Relaxed structures: W3MoSe6Te2

In W3MoSe6Te2, one Se atom in 18 (site 1 of 6) was replaced by As or Sb. All runs used one cell of 36 atoms, in which the atoms and the lattice relaxed.

W3MoSe6Te2 (P3m1), relaxed in PBE+D3(BJ) (VASP):
{"group": "P3m1", "cell": {"a": 3.333, "c": 26.019}, "sites": [["Mo", "1a", 0, 0, 0.1279], ["Se", "1a", 0, 0, 0.3074], ["Se", "1a", 0, 0, 0.4356], ["Se", "1a", 0, 0, 0.808], ["Se", "1b", "1/3", "2/3", 0.0642], ["Se", "1b", "1/3", "2/3", 0.1915], ["Se", "1b", "1/3", "2/3", 0.6926], ["Te", "1a", 0, 0, 0.9449], ["Te", "1b", "1/3", "2/3", 0.5557], ["W", "1a", 0, 0, 0.629], ["W", "1b", "1/3", "2/3", 0.3715], ["W", "1b", "1/3", "2/3", 0.8716]]}

As substituting for Se (site 1 of 6) in W3MoSe6Te2 (P3m1), 1 in 18, relaxed in PBE+D3(BJ) (VASP):
{"group": "P31m", "cell": {"a": 5.776, "c": 25.88}, "sites": [["As", "1a", 0, 0, 0.8053], ["Mo", "1a", 0, 0, 0.1273], ["Mo", "2b", "1/3", "2/3", 0.1273], ["Se", "1a", 0, 0, 0.3077], ["Se", "1a", 0, 0, 0.4365], ["Se", "2b", "1/3", "2/3", 0.3077], ["Se", "2b", "1/3", "2/3", 0.4365], ["Se", "2b", "1/3", "2/3", 0.8062], ["Se", "3c", 0, 0.6666, 0.1912], ["Se", "3c", 0, 0.6668, 0.0632], ["Se", "3c", 0, 0.6682, 0.6948], ["Te", "1a", 0, 0, 0.943], ["Te", "2b", "1/3", "2/3", 0.9437], ["Te", "3c", 0, 0.6663, 0.5573], ["W", "1a", 0, 0, 0.6309], ["W", "2b", "1/3", "2/3", 0.6312], ["W", "3c", 0, 0.6667, 0.3721], ["W", "3c", 0, 0.6675, 0.8693]]}

Sb substituting for Se (site 1 of 6) in W3MoSe6Te2 (P3m1), 1 in 18, spin-polarized, relaxed in PBE+D3(BJ) (VASP):
{"group": "P31m", "cell": {"a": 5.779, "c": 26.035}, "sites": [["Mo", "1a", 0, 0, 0.1284], ["Mo", "2b", "1/3", "2/3", 0.1282], ["Sb", "1a", 0, 0, 0.7997], ["Se", "1a", 0, 0, 0.3076], ["Se", "1a", 0, 0, 0.4356], ["Se", "2b", "1/3", "2/3", 0.3077], ["Se", "2b", "1/3", "2/3", 0.4356], ["Se", "2b", "1/3", "2/3", 0.808], ["Se", "3c", 0, 0.6665, 0.1918], ["Se", "3c", 0, 0.6673, 0.0646], ["Se", "3c", 0, 0.6679, 0.6924], ["Te", "1a", 0, 0, 0.9428], ["Te", "2b", "1/3", "2/3", 0.9472], ["Te", "3c", 0, 0.6665, 0.5557], ["W", "1a", 0, 0, 0.6289], ["W", "2b", "1/3", "2/3", 0.6291], ["W", "3c", 0, 0.656, 0.8722], ["W", "3c", 0, 0.6667, 0.3717]]}
